Computed properties of Li4PtPdF12 (R-3m)

This crystal was built from Cs4PtPdF12 (R-3m; itself made from Cs2PdF6 by substitution) by replacing Cs by Li.

We optimised the atoms and lattice with plane-wave PBE in VASP, keeping the symmetry. We then ran the hybrid PBE0@PBE (GPAW) on the result. For comparison we relaxed it with the machine-learned potential PET-MAD-S 1.6.

Computing times, on virtual CPUs of a shared server
Method | k-points | One run
PBE (VASP) | 5×5×5 | not given
SCAN (VASP) | 5×5×5 | not given
PBE0@PBE (GPAW) | 3×3×3 | 12 min on 4 CPUs
PET-MAD-S 1.6 | n/a | under 1 s on 1 CPU
One run is the wall time to compute the 18-atom cell from scratch, at fixed geometry with those k-points, plus any analysis of its bands, orbitals and charges, which differs between methods.

An atom moved by 1.0 Å as the cell relaxed, so its bonds may not be those that it was built with. A machine-learned potential finds that this structure, once disturbed, distorts and gains at least 160 meV per atom. The PBE0@PBE k-mesh misses a band edge, which was reached by a step of 0.10 eV along the PBE bands. Spin-orbit coupling is left out of the properties listed below, though the crystal holds Pt.

data_Li4PtPdF12
_symmetry_space_group_name_H-M 'R-3m'
_symmetry_Int_Tables_number 166
_cell_length_a 5.52
_cell_length_b 5.52
_cell_length_c 29.264
_cell_angle_alpha 90
_cell_angle_beta 90
_cell_angle_gamma 120
loop_
_atom_site_label
_atom_site_fract_x
_atom_site_fract_y
_atom_site_fract_z
F1 0.3067 0.1534 0.0434
F2 0.0271 0.5135 0.1216
Pd1 0 0 0
Li1 0 0 0.4068
Li2 0 0 0.0913
Pt1 0 0 0.5

Property | PBE | PBE0@PBE | PET-MAD-S 1.6
Band gap (eV) | 1.64 | 4.54 | n/a
Formation energy (eV/atom) | −1.924 | n/a | −2.110
Volume per atom (Å³) | 14.30 | n/a | 13.07
Harmonic-mean electron mass (m_e) | 2.603 | n/a | n/a

In PBE the gap is direct; the valence edge is mainly Pt d and F p; the conduction edge is mainly Pd d and F p.

At 0 K, PET-MAD-S 1.6 finds it unstable, with imaginary vibration at the zone centre (down to 142i cm⁻¹).